TiSnSSe3 (Cm)

The starting structure is that of SnSe2 (P-3m1), with 1/4 of the Se replaced by S and 1/2 of the Sn replaced by Ti in one ordered arrangement.

How was it computed?
Structure relaxed by PBE+D3(BJ) in the program GPAW. Relaxed separately: optB86b-vdW (VASP).

Computing times, on virtual CPUs of a shared server
Method | k-points | One run
PBE+D3(BJ) (GPAW) | 10×6×10 | 3.2 min on 6 CPUs
optB86b-vdW (VASP) | 10×6×10 | not given
One run is the wall time to compute the 6-atom cell from scratch, at fixed geometry with those k-points, plus any analysis of its bands, orbitals and charges, which differs between methods.

The density of states is a broadened average over interpolated bands, and can be 20% or more from the value at the Fermi level itself. The formation energy's elemental references include the S8 molecule.

Where are the atoms?
The crystal is monoclinic (Cm). Its primitive cell in fractional coordinates:
a, b, c = 3.577, 6.538, 6.971 Å; α, β, γ = 61.58°, 104.87°, 90°
S 0.1208 0.5334 0.2417
Ti 0.5125 0.4947 0.025
Se 0.3655 0.939 0.731
Se 0.6348 0.0431 0.2696
Se 0.8721 0.4798 0.7442
Sn 0.9942 0.01 0.9885

What is known of its stability?
At 0 K, local-orbital LDA in the program SIESTA finds no imaginary vibration at the zone centre.

What does the calculation predict?
Property | Method and value
Formation energy (eV/atom) | PBE+D3(BJ) gives −0.737, optB86b-vdW gives −0.763
Volume per atom (Å³) | PBE+D3(BJ) gives 22.85, optB86b-vdW gives 23.83
Density of states at E_F (states/eV per atom) | PBE+D3(BJ) gives 0.31, optB86b-vdW gives 0.28

It has no band gap in PBE+D3(BJ), and the states at the Fermi level are mainly Se p and Ti d.